Relaxed structures: V3Mn2Al2

One point defect at a time was put into V3Mn2Al2: Al vacancy; Mn-on-Al antisite; V vacancy (4-fold site). The perfect cell has 28 atoms. Its lattice was held, and the atoms relaxed.

V3Mn2Al2 (R-3m), spin-polarized, relaxed in r2SCAN (doubtful):
{"group": "R-3m", "cell": {"a": 4.222, "c": 18.35}, "sites": [["Al", "6c", 0, 0, 0.4277], ["Mn", "6c", 0, 0, 0.2865], ["V", "3a", 0, 0, 0], ["V", "6c", 0, 0, 0.1505]]}

V3Mn2Al2 (R-3m), spin-polarized, relaxed in r2SCAN+rVV10 (doubtful):
{"group": "R-3m", "cell": {"a": 4.206, "c": 18.261}, "sites": [["Al", "6c", 0, 0, 0.4276], ["Mn", "6c", 0, 0, 0.2868], ["V", "3a", 0, 0, 0], ["V", "6c", 0, 0, 0.1508]]}

A neutral Al vacancy in V3Mn2Al2 (R-3m), 28-atom cell, spin-polarized, relaxed in r2SCAN (doubtful):
{"group": "R3m", "cell": {"a": 8.444, "c": 18.35}, "sites": [["Al", "3a", 0, 0, 0.068], ["Al", "9b", 0.1669, 0.3338, 0.2602], ["Al", "9b", 0.1675, 0.335, 0.4074], ["Mn", "3a", 0, 0, 0.2121], ["Mn", "3a", 0, 0, 0.7958], ["Mn", "9b", 0, 0.5, 0.7844], ["Mn", "9b", 0.173, 0.346, 0.5491], ["V", "3a", 0, 0, 0.3513], ["V", "3a", 0, 0, 0.4999], ["V", "3a", 0, 0, 0.6546], ["V", "9b", 0.0044, 0.5022, 0.3517], ["V", "9b", 0.0148, 0.5074, 0.6476], ["V", "9b", 0.1698, 0.3395, 0.8313]]}

A neutral Al vacancy in V3Mn2Al2 (R-3m), 28-atom cell, spin-polarized, relaxed in PBEsol (doubtful: the result may have an error that comes from the set-up or the analysis):
{"group": "R3m", "cell": {"a": 8.296, "c": 17.587}, "sites": [["Al", "3a", 0, 0, 0.5708], ["Al", "9b", 0.1669, 0.3337, 0.911], ["Al", "9b", 0.1677, 0.3355, 0.7562], ["Mn", "3a", 0, 0, 0.3021], ["Mn", "3a", 0, 0, 0.7143], ["Mn", "9b", 0.001, 0.5005, 0.2815], ["Mn", "9b", 0.1721, 0.3443, 0.0511], ["V", "3a", 0, 0, 0.1575], ["V", "3a", 0, 0, 0.8459], ["V", "3a", 0, 0, 0.9992], ["V", "9b", 0.0045, 0.5023, 0.8477], ["V", "9b", 0.0098, 0.5049, 0.149], ["V", "9b", 0.1721, 0.3442, 0.3325]]}

A neutral Al vacancy in V3Mn2Al2 (R-3m), 28-atom cell, spin-polarized, relaxed in r2SCAN+rVV10 (doubtful):
{"group": "R3m", "cell": {"a": 8.412, "c": 18.261}, "sites": [["Al", "3a", 0, 0, 0.5681], ["Al", "9b", 0.1669, 0.3338, 0.7601], ["Al", "9b", 0.1674, 0.3349, 0.9074], ["Mn", "3a", 0, 0, 0.296], ["Mn", "3a", 0, 0, 0.7123], ["Mn", "9b", 0.1667, 0.3333, 0.6178], ["Mn", "9b", 0.173, 0.3459, 0.0491], ["V", "3a", 0, 0, 0.1545], ["V", "3a", 0, 0, 0.8508], ["V", "3a", 0, 0, 0.9998], ["V", "9b", 0.0043, 0.5021, 0.8514], ["V", "9b", 0.0147, 0.5074, 0.1477], ["V", "9b", 0.1698, 0.3395, 0.3315]]}

A neutral Mn-on-Al antisite in V3Mn2Al2 (R-3m), 28-atom cell, spin-polarized, relaxed in r2SCAN (doubtful):
{"group": "R3m", "cell": {"a": 8.444, "c": 18.35}, "sites": [["Al", "3a", 0, 0, 0.0727], ["Al", "9b", 0.0007, 0.5003, 0.9268], ["Al", "9b", 0.1673, 0.3347, 0.4057], ["Mn", "3a", 0, 0, 0.212], ["Mn", "3a", 0, 0, 0.7892], ["Mn", "3a", 0, 0, 0.9325], ["Mn", "9b", 0.0017, 0.5008, 0.2122], ["Mn", "9b", 0.1669, 0.3339, 0.1188], ["V", "3a", 0, 0, 0.3526], ["V", "3a", 0, 0, 0.4983], ["V", "3a", 0, 0, 0.6503], ["V", "9b", 0.0021, 0.501, 0.3531], ["V", "9b", 0.0087, 0.5044, 0.6487], ["V", "9b", 0.1668, 0.3337, 0.8322]]}

A neutral Mn-on-Al antisite in V3Mn2Al2 (R-3m), 28-atom cell, spin-polarized, relaxed in PBEsol (doubtful: the result may have an error that comes from the set-up or the analysis):
{"group": "R3m", "cell": {"a": 8.296, "c": 17.587}, "sites": [["Al", "3a", 0, 0, 0.5731], ["Al", "9b", 0.0011, 0.5006, 0.5773], ["Al", "9b", 0.1677, 0.3353, 0.7564], ["Mn", "3a", 0, 0, 0.2918], ["Mn", "3a", 0, 0, 0.4245], ["Mn", "3a", 0, 0, 0.7155], ["Mn", "9b", 0, 0.5, 0.284], ["Mn", "9b", 0.1753, 0.3507, 0.051], ["V", "3a", 0, 0, 0.1544], ["V", "3a", 0, 0, 0.8459], ["V", "3a", 0, 0, 0.999], ["V", "9b", 0.0009, 0.5005, 0.8469], ["V", "9b", 0.0073, 0.5037, 0.151], ["V", "9b", 0.1701, 0.3402, 0.3319]]}

A neutral Mn-on-Al antisite in V3Mn2Al2 (R-3m), 28-atom cell, spin-polarized, relaxed in r2SCAN+rVV10 (doubtful):
{"group": "R3m", "cell": {"a": 8.412, "c": 18.261}, "sites": [["Al", "3a", 0, 0, 0.5728], ["Al", "9b", 0.0006, 0.5003, 0.4268], ["Al", "9b", 0.1673, 0.3346, 0.9058], ["Mn", "3a", 0, 0, 0.2892], ["Mn", "3a", 0, 0, 0.4323], ["Mn", "3a", 0, 0, 0.7122], ["Mn", "9b", 0.0017, 0.5008, 0.7123], ["Mn", "9b", 0.1669, 0.3337, 0.6189], ["V", "3a", 0, 0, 0.1504], ["V", "3a", 0, 0, 0.8522], ["V", "3a", 0, 0, 0.9984], ["V", "9b", 0.002, 0.501, 0.8527], ["V", "9b", 0.0088, 0.5044, 0.1487], ["V", "9b", 0.1668, 0.3336, 0.3323]]}

A neutral V vacancy (4-fold site) in V3Mn2Al2 (R-3m), 28-atom cell, spin-polarized, relaxed in r2SCAN (doubtful):
{"group": "R3m", "cell": {"a": 8.444, "c": 18.35}, "sites": [["Al", "3a", 0, 0, 0.4251], ["Al", "3a", 0, 0, 0.5702], ["Al", "9b", 0.0087, 0.5043, 0.5752], ["Al", "9b", 0.1678, 0.3356, 0.7617], ["Mn", "3a", 0, 0, 0.282], ["Mn", "3a", 0, 0, 0.7134], ["Mn", "9b", 0.1667, 0.3335, 0.6232], ["Mn", "9b", 0.1688, 0.3375, 0.0467], ["V", "3a", 0, 0, 0.0078], ["V", "3a", 0, 0, 0.8503], ["V", "9b", 0.0009, 0.5005, 0.9997], ["V", "9b", 0.002, 0.501, 0.146], ["V", "9b", 0.0148, 0.5074, 0.8467]]}

A neutral V vacancy (4-fold site) in V3Mn2Al2 (R-3m), 28-atom cell, spin-polarized, relaxed in PBEsol (doubtful: the result may have an error that comes from the set-up or the analysis):
{"group": "R3m", "cell": {"a": 8.296, "c": 17.587}, "sites": [["Al", "3a", 0, 0, 0.4236], ["Al", "3a", 0, 0, 0.5741], ["Al", "9b", 0.0086, 0.5043, 0.578], ["Al", "9b", 0.1684, 0.3368, 0.7573], ["Mn", "3a", 0, 0, 0.2819], ["Mn", "3a", 0, 0, 0.7144], ["Mn", "9b", 0, 0.5, 0.2853], ["Mn", "9b", 0.1695, 0.339, 0.0484], ["V", "3a", 0, 0, 0.0084], ["V", "3a", 0, 0, 0.8466], ["V", "9b", 0.0011, 0.5006, 0.1532], ["V", "9b", 0.0199, 0.51, 0.8448], ["V", "9b", 0.1671, 0.3342, 0.3322]]}

A neutral V vacancy (4-fold site) in V3Mn2Al2 (R-3m), 28-atom cell, spin-polarized, relaxed in r2SCAN+rVV10 (doubtful):
{"group": "R3m", "cell": {"a": 8.412, "c": 18.261}, "sites": [["Al", "3a", 0, 0, 0.4252], ["Al", "3a", 0, 0, 0.5702], ["Al", "9b", 0.0085, 0.5043, 0.5752], ["Al", "9b", 0.1681, 0.3363, 0.7616], ["Mn", "3a", 0, 0, 0.2821], ["Mn", "3a", 0, 0, 0.7132], ["Mn", "9b", 0.1668, 0.3336, 0.6231], ["Mn", "9b", 0.1688, 0.3376, 0.0466], ["V", "3a", 0, 0, 0.0077], ["V", "3a", 0, 0, 0.8503], ["V", "9b", 0.0007, 0.5003, 0.9999], ["V", "9b", 0.002, 0.501, 0.1463], ["V", "9b", 0.0151, 0.5075, 0.8466]]}
